Relaxed structures: RuPtNi2

In RuPtNi2, one Pt atom in 8 was replaced by Fe, Pd or Au. All runs used one cell of 32 atoms, in which the atoms and the lattice relaxed.

RuPtNi2 (P4/mmm), relaxed in PBEsol:
{"group": "P4/mmm", "cell": {"a": 2.63, "c": 7.132}, "sites": [["Ni", "2g", 0, 0, 0.241], ["Pt", "1d", 0.5, 0.5, 0.5], ["Ru", "1c", 0.5, 0.5, 0]]}

Fe substituting for Pt in RuPtNi2 (P4/mmm), 1 in 8, spin-polarized, relaxed in r2SCAN:
{"group": "I4/mmm", "cell": {"a": 7.427, "c": 14.382}, "sites": [["Fe", "2a", 0, 0, 0], ["Ni", "16n", 0, 0.2468, 0.1296], ["Ni", "16n", 0, 0.2509, 0.3711], ["Pt", "2b", 0, 0, 0.5], ["Pt", "4c", 0, 0.5, 0], ["Pt", "8h", 0.2435, 0.2435, 0], ["Ru", "4d", 0, 0.5, 0.25], ["Ru", "4e", 0, 0, 0.2508], ["Ru", "8f", 0.25, 0.25, 0.25]]}

Fe substituting for Pt in RuPtNi2 (P4/mmm), 1 in 8, spin-polarized, relaxed in PBEsol:
{"group": "I4/mmm", "cell": {"a": 7.387, "c": 14.343}, "sites": [["Fe", "2a", 0, 0, 0], ["Ni", "16n", 0, 0.2462, 0.1293], ["Ni", "16n", 0, 0.2509, 0.3714], ["Pt", "2b", 0, 0, 0.5], ["Pt", "4c", 0, 0.5, 0], ["Pt", "8h", 0.2434, 0.2434, 0], ["Ru", "4d", 0, 0.5, 0.25], ["Ru", "4e", 0, 0, 0.251], ["Ru", "8f", 0.25, 0.25, 0.25]]}

Pd substituting for Pt in RuPtNi2 (P4/mmm), 1 in 8, relaxed in r2SCAN:
{"group": "I4/mmm", "cell": {"a": 7.471, "c": 14.289}, "sites": [["Ni", "16n", 0, 0.25, 0.3703], ["Ni", "16n", 0, 0.2508, 0.1297], ["Pd", "2a", 0, 0, 0], ["Pt", "2b", 0, 0, 0.5], ["Pt", "4c", 0, 0.5, 0], ["Pt", "8h", 0.2495, 0.2495, 0], ["Ru", "4d", 0, 0.5, 0.25], ["Ru", "4e", 0, 0, 0.2493], ["Ru", "8f", 0.25, 0.25, 0.25]]}

Pd substituting for Pt in RuPtNi2 (P4/mmm), 1 in 8, relaxed in PBEsol:
{"group": "I4/mmm", "cell": {"a": 7.43, "c": 14.27}, "sites": [["Ni", "16n", 0, 0.25, 0.3705], ["Ni", "16n", 0, 0.2507, 0.1295], ["Pd", "2a", 0, 0, 0], ["Pt", "2b", 0, 0, 0.5], ["Pt", "4c", 0, 0.5, 0], ["Pt", "8h", 0.2495, 0.2495, 0], ["Ru", "4d", 0, 0.5, 0.25], ["Ru", "4e", 0, 0, 0.2494], ["Ru", "8f", 0.25, 0.25, 0.25]]}

Au substituting for Pt in RuPtNi2 (P4/mmm), 1 in 8, relaxed in r2SCAN:
{"group": "I4/mmm", "cell": {"a": 7.484, "c": 14.33}, "sites": [["Au", "2a", 0, 0, 0], ["Ni", "16n", 0, 0.2498, 0.3698], ["Ni", "16n", 0, 0.2532, 0.1303], ["Pt", "2b", 0, 0, 0.5], ["Pt", "4c", 0, 0.5, 0], ["Pt", "8h", 0.2483, 0.2483, 0.5], ["Ru", "4d", 0, 0.5, 0.25], ["Ru", "4e", 0, 0, 0.2493], ["Ru", "8f", 0.25, 0.25, 0.25]]}

Au substituting for Pt in RuPtNi2 (P4/mmm), 1 in 8, relaxed in PBEsol:
{"group": "I4/mmm", "cell": {"a": 7.444, "c": 14.305}, "sites": [["Au", "2a", 0, 0, 0], ["Ni", "16n", 0, 0.2498, 0.3701], ["Ni", "16n", 0, 0.2531, 0.1301], ["Pt", "2b", 0, 0, 0.5], ["Pt", "4c", 0, 0.5, 0], ["Pt", "8h", 0.2484, 0.2484, 0.5], ["Ru", "4d", 0, 0.5, 0.25], ["Ru", "4e", 0, 0, 0.2493], ["Ru", "8f", 0.25, 0.25, 0.25]]}
